Computed properties of ZrGe3Hf2N8 (Imm2)

This crystal was derived from ZrGe3Si2N8 (Imm2; itself made from Ge3N4 by substitution) by replacing Si by Hf.

Method
The geometry is from r2SCAN (VASP, 520 eV cutoff) under symmetry constraints. Single-point runs followed with mBJ (VASP). Values from PBE (GPAW) and the machine-learned potential PET-OMat-S follow a separate relaxation.

Computing times, on virtual CPUs of a shared server
Method | k-points | One run
r2SCAN (VASP) | 6×6×6 | not given
r2SCAN (GPAW) | 6×6×6 | 17 min on 8 CPUs
PBE (GPAW) | 6×6×6 | 4.3 min on 8 CPUs
mBJ (VASP) | 6×6×6 | not given
PET-OMat-S | n/a | under 1 s on 1 CPU
One run is the wall time to compute the 14-atom cell from scratch, at fixed geometry with those k-points, plus any analysis of its bands, orbitals and charges, which differs between methods.

Properties
Band gap (eV): r2SCAN gives 1.23, mBJ gives 1.87, PBE gives 0.72
Formation energy (eV/atom): r2SCAN gives −0.863, PBE gives −0.598, PET-OMat-S gives −0.704
Volume per atom (Å³): r2SCAN gives 12.03, PBE gives 12.35, PET-OMat-S gives 12.29
Bulk modulus (GPa): PET-OMat-S gives 172
Harmonic-mean electron mass (m_e): r2SCAN gives 0.243

In r2SCAN the gap is indirect; the valence edge is mainly N p. In GPAW, r2SCAN gives a formation energy of −0.790 eV/atom.

Stability
At 0 K, PET-OMat-S finds no imaginary vibration at the zone centre.

Structure
The crystal is orthorhombic, Imm2 (No. 44), with a = 5.953 Å, b = 6.251 Å, c = 9.054 Å. Its sites are N 4c (0.244, 0, 0.882), 4d (0, 0.280, 0.630), 4c (0.260, 0, 0.405), 4d (0, 0.205, 0.116); Hf 4d (0, 0.259, 0.873); Ge 4c (0.250, 0, 0.097), 2a (0, 0, 0.509); Zr 2b (0, 1/2, 0.233). Hf has 6 N at 2.10 to 2.22 Å; Zr has 4 N at 2.04 to 2.12 Å.